Relaxed structures: AgCu7

In AgCu7, one Ag atom in 4 was replaced by Li, Zn or Au. All runs used one cell of 32 atoms, in which the atoms and the lattice relaxed.

AgCu7 (Fmmm), relaxed in vdW-DF2 (VASP):
{"group": "Fmmm", "cell": {"a": 5.439, "b": 7.618, "c": 10.91}, "sites": [["Ag", "4b", 0, 0, 0.5], ["Cu", "4a", 0, 0, 0], ["Cu", "8i", 0, 0, 0.2428], ["Cu", "16j", 0.25, 0.25, 0.1311]]}

Li substituting for Ag in AgCu7 (Fmmm), 1 in 4, relaxed in r2SCAN (our DFT code):
{"group": "Immm", "cell": {"a": 7.222, "b": 10.321, "c": 10.335}, "sites": [["Ag", "2d", 0, 0.5, 0], ["Ag", "4h", 0, 0.2506, 0.5], ["Cu", "2b", 0, 0.5, 0.5], ["Cu", "2c", 0, 0, 0.5], ["Cu", "4g", 0, 0.2461, 0], ["Cu", "4i", 0, 0, 0.2528], ["Cu", "4j", 0, 0.5, 0.2576], ["Cu", "8l", 0, 0.2494, 0.2434], ["Cu", "16o", 0.245, 0.1226, 0.1268], ["Cu", "16o", 0.25, 0.1253, 0.3687], ["Li", "2a", 0, 0, 0]]}

Li substituting for Ag in AgCu7 (Fmmm), 1 in 4, relaxed in PBEsol (our DFT code):
{"group": "Immm", "cell": {"a": 7.189, "b": 10.275, "c": 10.284}, "sites": [["Ag", "2d", 0, 0.5, 0], ["Ag", "4h", 0, 0.2506, 0.5], ["Cu", "2b", 0, 0.5, 0.5], ["Cu", "2c", 0, 0, 0.5], ["Cu", "4g", 0, 0.2464, 0], ["Cu", "4i", 0, 0, 0.2526], ["Cu", "4j", 0, 0.5, 0.2571], ["Cu", "8l", 0, 0.2494, 0.2439], ["Cu", "16o", 0.2452, 0.1227, 0.1267], ["Cu", "16o", 0.25, 0.1253, 0.3691], ["Li", "2a", 0, 0, 0]]}

Li substituting for Ag in AgCu7 (Fmmm), 1 in 4, relaxed in vdW-DF2 (VASP):
{"group": "Immm", "cell": {"a": 7.605, "b": 10.806, "c": 10.817}, "sites": [["Ag", "2d", 0, 0.5, 0], ["Ag", "4h", 0, 0.2501, 0.5], ["Cu", "2b", 0, 0.5, 0.5], ["Cu", "2c", 0, 0, 0.5], ["Cu", "4g", 0, 0.2446, 0], ["Cu", "4i", 0, 0, 0.2526], ["Cu", "4j", 0, 0.5, 0.2582], ["Cu", "8l", 0, 0.249, 0.242], ["Cu", "16o", 0.2444, 0.122, 0.1264], ["Cu", "16o", 0.25, 0.1252, 0.3678], ["Li", "2a", 0, 0, 0]]}

Zn substituting for Ag in AgCu7 (Fmmm), 1 in 4, relaxed in r2SCAN (our DFT code):
{"group": "Immm", "cell": {"a": 7.24, "b": 10.32, "c": 10.341}, "sites": [["Ag", "2d", 0, 0.5, 0], ["Ag", "4h", 0, 0.2507, 0.5], ["Cu", "2b", 0, 0.5, 0.5], ["Cu", "2c", 0, 0, 0.5], ["Cu", "4g", 0, 0.2466, 0], ["Cu", "4i", 0, 0, 0.2532], ["Cu", "4j", 0, 0.5, 0.2576], ["Cu", "8l", 0, 0.2514, 0.245], ["Cu", "16o", 0.2445, 0.1229, 0.1272], ["Cu", "16o", 0.2499, 0.1252, 0.3689], ["Zn", "2a", 0, 0, 0]]}

Zn substituting for Ag in AgCu7 (Fmmm), 1 in 4, relaxed in PBEsol (our DFT code):
{"group": "Immm", "cell": {"a": 7.218, "b": 10.27, "c": 10.287}, "sites": [["Ag", "2d", 0, 0.5, 0], ["Ag", "4h", 0, 0.2507, 0.5], ["Cu", "2b", 0, 0.5, 0.5], ["Cu", "2c", 0, 0, 0.5], ["Cu", "4g", 0, 0.2468, 0], ["Cu", "4i", 0, 0, 0.2529], ["Cu", "4j", 0, 0.5, 0.257], ["Cu", "8l", 0, 0.2512, 0.2452], ["Cu", "16o", 0.245, 0.123, 0.1271], ["Cu", "16o", 0.2499, 0.1252, 0.3693], ["Zn", "2a", 0, 0, 0]]}

Zn substituting for Ag in AgCu7 (Fmmm), 1 in 4, relaxed in vdW-DF2 (VASP):
{"group": "Immm", "cell": {"a": 7.605, "b": 10.822, "c": 10.855}, "sites": [["Ag", "2d", 0, 0.5, 0], ["Ag", "4h", 0, 0.2505, 0.5], ["Cu", "2b", 0, 0.5, 0.5], ["Cu", "2c", 0, 0, 0.5], ["Cu", "4g", 0, 0.2461, 0], ["Cu", "4i", 0, 0, 0.2544], ["Cu", "4j", 0, 0.5, 0.2586], ["Cu", "8l", 0, 0.2514, 0.244], ["Cu", "16o", 0.2445, 0.1228, 0.1276], ["Cu", "16o", 0.25, 0.3747, 0.1319], ["Zn", "2a", 0, 0, 0]]}

Au substituting for Ag in AgCu7 (Fmmm), 1 in 4, relaxed in r2SCAN (our DFT code):
{"group": "Immm", "cell": {"a": 7.219, "b": 10.397, "c": 10.426}, "sites": [["Ag", "2d", 0, 0.5, 0], ["Ag", "4h", 0, 0.2502, 0.5], ["Au", "2a", 0, 0, 0], ["Cu", "2b", 0, 0.5, 0.5], ["Cu", "2c", 0, 0, 0.5], ["Cu", "4g", 0, 0.2503, 0], ["Cu", "4i", 0, 0, 0.2563], ["Cu", "4j", 0, 0.5, 0.2561], ["Cu", "8l", 0, 0.2511, 0.2449], ["Cu", "16o", 0.2497, 0.1252, 0.1308], ["Cu", "16o", 0.2499, 0.125, 0.3697]]}

Au substituting for Ag in AgCu7 (Fmmm), 1 in 4, relaxed in PBEsol (our DFT code):
{"group": "Immm", "cell": {"a": 7.197, "b": 10.341, "c": 10.363}, "sites": [["Ag", "2d", 0, 0.5, 0], ["Ag", "4h", 0, 0.2501, 0.5], ["Au", "2a", 0, 0, 0], ["Cu", "2b", 0, 0.5, 0.5], ["Cu", "2c", 0, 0, 0.5], ["Cu", "4g", 0, 0.2503, 0], ["Cu", "4i", 0, 0, 0.2559], ["Cu", "4j", 0, 0.5, 0.2556], ["Cu", "8l", 0, 0.2509, 0.2451], ["Cu", "16o", 0.2499, 0.1252, 0.1304], ["Cu", "16o", 0.2499, 0.125, 0.37]]}

Au substituting for Ag in AgCu7 (Fmmm), 1 in 4, relaxed in vdW-DF2 (VASP):
{"group": "Immm", "cell": {"a": 7.61, "b": 10.882, "c": 10.924}, "sites": [["Ag", "2d", 0, 0.5, 0], ["Ag", "4h", 0, 0.2504, 0.5], ["Au", "2a", 0, 0, 0], ["Cu", "2b", 0, 0.5, 0.5], ["Cu", "2c", 0, 0, 0.5], ["Cu", "4g", 0, 0.2505, 0], ["Cu", "4i", 0, 0, 0.2579], ["Cu", "4j", 0, 0.5, 0.2574], ["Cu", "8l", 0, 0.2514, 0.2439], ["Cu", "16o", 0.2496, 0.1253, 0.1316], ["Cu", "16o", 0.25, 0.125, 0.3691]]}
